Y2MnFe3Al4C2 (Fmmm)

This crystal was modelled from YMn2Al2C (P4/mmm) by replacing 75% of the Mn by Fe in an ordered pattern.

PBEsol: plane-wave DFT, gave the structure
PET-OMat-S: machine-learned potential, relaxed for itself
r2SCAN: meta-GGA DFT, relaxed for itself

Computing times, on virtual CPUs of a shared AMD EPYC server
Method | k-points | One run
PBEsol | 7×7×7 | 53 s on 1 CPU
r2SCAN | 7×7×7 | 44 s on 1 CPU
PET-OMat-S | n/a | under 1 s on 1 CPU
PBEsol+DMFT (w2dynamics) | 6×6×6 | not given
One run is the wall time to compute the 12-atom cell from scratch, at fixed geometry with those k-points, plus any analysis of its bands, orbitals and charges, which differs between methods. DMFT's k-points and times are for primitive cells, which can have fewer atoms, and one run covers its bands and all the iterations of its loop.

The properties listed below are for a state with no moment on Fe or Mn. The formation energy's elemental references include diamond-cubic C and antiferromagnetic fcc Mn. The density of states is a broadened average over interpolated bands, and can be 20% or more from the value at the Fermi level itself.

Formation energy (eV/atom): PBEsol gives −0.387, PET-OMat-S gives −0.361, r2SCAN gives −0.221
Volume per atom (Å³): PBEsol gives 13.44, PET-OMat-S gives 13.88, r2SCAN gives 13.65
Bulk modulus (GPa): PBEsol gives 161, PET-OMat-S gives 146, r2SCAN gives 158
Density of states within 0.4 eV of E_F (states/eV per atom): PBEsol gives 0.63, r2SCAN gives 0.55
Shear modulus (GPa): PBEsol gives 116, PET-OMat-S gives 105, r2SCAN gives 116

It has no band gap in PBEsol, and the states at the Fermi level are mainly Fe d and Mn d. Dynamical mean-field theory (PBEsol+DMFT in w2dynamics; U = 6.6 eV and J = 0.82 eV on Fe d; U = 6 eV and J = 0.76 eV on Mn d) describes the paramagnet at 600 K. Such results depend on U and J. The paramagnet is a Fermi liquid. It has a mass enhancement of 1.4 and no large unscreened d moment.

At 0 K, PBEsol finds no imaginary vibration at the zone centre.

The crystal is orthorhombic (Fmmm). Its primitive cell in POSCAR format:
Y2MnFe3Al4C2
1.0
-3.8367 3.8457 0
-3.8367 -3.8457 0
3.8367 0 5.4649
C Al Fe Mn Y
2 4 3 1 2
Direct
0.2507 0.2507 0.5
0.7493 0.7493 0.5
0.1168 0.6195 0.2363
0.6195 0.1168 0.2363
0.3805 0.8832 0.7637
0.8832 0.3805 0.7637
0.5 0 0.5
0 0.5 0.5
0 0 0.5
0.5 0.5 0.5
0 0 0
0.5 0.5 0